Tetragonal CsRb3Pt2Cl12 from first principles

This crystal was derived from Cs2PtCl6 (Fm-3m) by replacing 75% of the Cs by Rb in an ordered pattern.

r2SCAN: meta-GGA DFT (our DFT code), gave the structure
PBE: plane-wave DFT (our DFT code), relaxed for itself
MACE-MPA-0: machine-learned potential, relaxed for itself

Computing times, on virtual CPUs of a shared Intel Xeon (Granite Rapids) server
Method | k-points | One run
r2SCAN (our DFT code) | 3×3×2 | 2.3 min on 2 CPUs
r2SCAN (VASP) | 3×3×2 | not given
PBE (our DFT code) | 3×3×2 | 2 min on 1 CPU
MACE-MPA-0 | n/a | under 1 s on 1 CPU
One run is the wall time to compute the 18-atom cell from scratch, at fixed geometry with those k-points, plus any analysis of its bands, orbitals and charges, which differs between methods.

Spin-orbit coupling is left out of the properties listed below, though the crystal holds Pt.

{"space_group": "P-4m2 (No. 115)", "abc_angstrom": [7.131, 7.131, 10.067], "angles": [90, 90, 90], "sites": [["Cl", "8l", 0.2302, 0.2667, 0.2451], ["Cl", "2g", 0, 0.5, 0.4783], ["Cl", "2g", 0, 0.5, 0.0141], ["Rb", "1d", 0, 0, 0.5], ["Rb", "1b", 0.5, 0.5, 0], ["Rb", "1a", 0, 0, 0], ["Cs", "1c", 0.5, 0.5, 0.5], ["Pt", "2g", 0, 0.5, 0.2459]]}

Pt has 6 Cl at 2.33 to 2.34 Å.

At 0 K, PBE finds no imaginary vibration at the zone centre.

Property | r2SCAN | PBE | MACE-MPA-0
Band gap (eV) | 2.17 | 1.92 | n/a
Formation energy (eV/atom) | −1.501 | −1.294 | −1.371
Volume per atom (Å³) | 28.44 | 30.64 | 31.78
Mean static permittivity | n/a | 7.0 | n/a
Bulk modulus (GPa) | n/a | 10 | 10
Long-wavelength refractive index | n/a | 1.73 | n/a
Shear modulus (GPa) | n/a | 5 | 6
Debye temperature from elasticity (K) | n/a | 129 | 136

In r2SCAN the gap is direct in this ordered cell; the valence edge is mainly Cl p and Pt d; the conduction edge is mainly Cl p and Pt d.